Relaxed structures: TaV2Ga

The amount of Sn in TaV2Ga was varied, by putting it in place of one Ga atom in cells of 32 and 16 atoms. In each cell the atoms and the lattice relaxed.

TaV2Ga (P4/mmm), relaxed in PBEsol:
{"group": "P4/mmm", "cell": {"a": 3.186, "c": 5.701}, "sites": [["Ga", "1b", 0, 0, 0.5], ["Ta", "1a", 0, 0, 0], ["V", "2h", 0.5, 0.5, 0.2589]]}

TaV2Ga (P4/mmm), relaxed in r2SCAN+SOC:
{"group": "P4/mmm", "cell": {"a": 3.201, "c": 5.748}, "sites": [["Ga", "1b", 0, 0, 0.5], ["Ta", "1a", 0, 0, 0], ["V", "2h", 0.5, 0.5, 0.2592]]}

TaV2Ga (P4/mmm), relaxed in HSE06:
{"group": "P4/mmm", "cell": {"a": 3.194, "c": 5.741}, "sites": [["Ga", "1b", 0, 0, 0.5], ["Ta", "1a", 0, 0, 0], ["V", "2h", 0.5, 0.5, 0.2583]]}

Sn substituting for Ga in TaV2Ga (P4/mmm), 12.5% Sn, relaxed in r2SCAN:
{"group": "I4/mmm", "cell": {"a": 9.1, "c": 11.556}, "sites": [["Ga", "2a", 0, 0, 0], ["Ga", "4c", 0, 0.5, 0], ["Ga", "8h", 0.2499, 0.2499, 0.5], ["Sn", "2b", 0, 0, 0.5], ["Ta", "4d", 0, 0.5, 0.25], ["Ta", "4e", 0, 0, 0.2472], ["Ta", "8f", 0.25, 0.25, 0.25], ["V", "16n", 0, 0.2501, 0.1202], ["V", "16n", 0, 0.2547, 0.3764]]}

Sn substituting for Ga in TaV2Ga (P4/mmm), 12.5% Sn, relaxed in PBEsol:
{"group": "I4/mmm", "cell": {"a": 9.048, "c": 11.471}, "sites": [["Ga", "2a", 0, 0, 0], ["Ga", "4c", 0, 0.5, 0], ["Ga", "8h", 0.2498, 0.2498, 0.5], ["Sn", "2b", 0, 0, 0.5], ["Ta", "4d", 0, 0.5, 0.25], ["Ta", "4e", 0, 0, 0.247], ["Ta", "8f", 0.25, 0.25, 0.25], ["V", "16n", 0, 0.2502, 0.1205], ["V", "16n", 0, 0.2546, 0.3759]]}

Sn substituting for Ga in TaV2Ga (P4/mmm), 12.5% Sn, relaxed in r2SCAN+SOC:
{"group": "I4/mmm", "cell": {"a": 9.094, "c": 11.556}, "sites": [["Ga", "2a", 0, 0, 0], ["Ga", "4c", 0, 0.5, 0], ["Ga", "8h", 0.2499, 0.2499, 0.5], ["Sn", "2b", 0, 0, 0.5], ["Ta", "4d", 0, 0.5, 0.25], ["Ta", "4e", 0, 0, 0.2473], ["Ta", "8f", 0.25, 0.25, 0.25], ["V", "16n", 0, 0.2502, 0.1204], ["V", "16n", 0, 0.2547, 0.3763]]}

Sn substituting for Ga in TaV2Ga (P4/mmm), 12.5% Sn, relaxed in HSE06:
{"group": "I4/mmm", "cell": {"a": 9.077, "c": 11.533}, "sites": [["Ga", "2a", 0, 0, 0], ["Ga", "4c", 0, 0.5, 0], ["Ga", "8h", 0.25, 0.25, 0], ["Sn", "2b", 0, 0, 0.5], ["Ta", "4d", 0, 0.5, 0.25], ["Ta", "4e", 0, 0, 0.2476], ["Ta", "8f", 0.25, 0.25, 0.25], ["V", "16n", 0, 0.25, 0.1209], ["V", "16n", 0, 0.2545, 0.3762]]}

Sn substituting for Ga in TaV2Ga (P4/mmm), 25% Sn, relaxed in r2SCAN:
{"group": "I4/mmm", "cell": {"a": 6.46, "c": 11.627}, "sites": [["Ga", "2b", 0, 0, 0.5], ["Ga", "4c", 0, 0.5, 0], ["Sn", "2a", 0, 0, 0], ["Ta", "4d", 0, 0.5, 0.25], ["Ta", "4e", 0, 0, 0.2507], ["V", "16m", 0.2446, 0.2446, 0.3762]]}

Sn substituting for Ga in TaV2Ga (P4/mmm), 25% Sn, relaxed in PBEsol:
{"group": "I4/mmm", "cell": {"a": 6.421, "c": 11.549}, "sites": [["Ga", "2b", 0, 0, 0.5], ["Ga", "4c", 0, 0.5, 0], ["Sn", "2a", 0, 0, 0], ["Ta", "4d", 0, 0.5, 0.25], ["Ta", "4e", 0, 0, 0.2508], ["V", "16m", 0.2447, 0.2447, 0.3758]]}

Sn substituting for Ga in TaV2Ga (P4/mmm), 25% Sn, relaxed in r2SCAN+SOC:
{"group": "I4/mmm", "cell": {"a": 6.455, "c": 11.63}, "sites": [["Ga", "2b", 0, 0, 0.5], ["Ga", "4c", 0, 0.5, 0], ["Sn", "2a", 0, 0, 0], ["Ta", "4d", 0, 0.5, 0.25], ["Ta", "4e", 0, 0, 0.2506], ["V", "16m", 0.2446, 0.2446, 0.3761]]}

Sn substituting for Ga in TaV2Ga (P4/mmm), 25% Sn, relaxed in HSE06:
{"group": "I4/mmm", "cell": {"a": 6.447, "c": 11.581}, "sites": [["Ga", "2b", 0, 0, 0.5], ["Ga", "4c", 0, 0.5, 0], ["Sn", "2a", 0, 0, 0], ["Ta", "4d", 0, 0.5, 0.25], ["Ta", "4e", 0, 0, 0.2506], ["V", "16m", 0.2448, 0.2448, 0.3757]]}
